Relaxed structures: NbWSe3Te

In NbWSe3Te, one W atom in 4 was replaced by Ta or Bi. All runs used one cell of 24 atoms, in which the atoms and the lattice relaxed.

Ta substituting for W in NbWSe3Te (P3m1), 1 in 4, relaxed in rVV10:
{"group": "P3m1", "cell": {"a": 7.001, "c": 13.328}, "sites": [["Nb", "1a", 0, 0, 0.7366], ["Nb", "3d", 0.0023, 0.5011, 0.7364], ["Se", "1a", 0, 0, 0.1329], ["Se", "1a", 0, 0, 0.3781], ["Se", "1c", "2/3", "1/3", 0.6133], ["Se", "3d", 0.0038, 0.5019, 0.1314], ["Se", "3d", 0.0043, 0.5022, 0.3796], ["Se", "3d", 0.1664, 0.3327, 0.6119], ["Ta", "1c", "2/3", "1/3", 0.2555], ["Te", "1c", "2/3", "1/3", 0.8839], ["Te", "3d", 0.1666, 0.3332, 0.8852], ["W", "3d", 0.1671, 0.3342, 0.2553]]}

Bi substituting for W in NbWSe3Te (P3m1), 1 in 4, relaxed in rVV10:
{"group": "P3m1", "cell": {"a": 7.21, "c": 13.186}, "sites": [["Bi", "1c", "2/3", "1/3", 0.2578], ["Nb", "1a", 0, 0, 0.7379], ["Nb", "3d", 0.0155, 0.5078, 0.735], ["Se", "1a", 0, 0, 0.1362], ["Se", "1a", 0, 0, 0.3746], ["Se", "1c", "2/3", "1/3", 0.6184], ["Se", "3d", 0.0302, 0.5151, 0.1264], ["Se", "3d", 0.0329, 0.5164, 0.3854], ["Se", "3d", 0.1639, 0.3278, 0.6126], ["Te", "1c", "2/3", "1/3", 0.8767], ["Te", "3d", 0.1668, 0.3336, 0.8847], ["W", "3d", 0.1731, 0.3461, 0.2554]]}
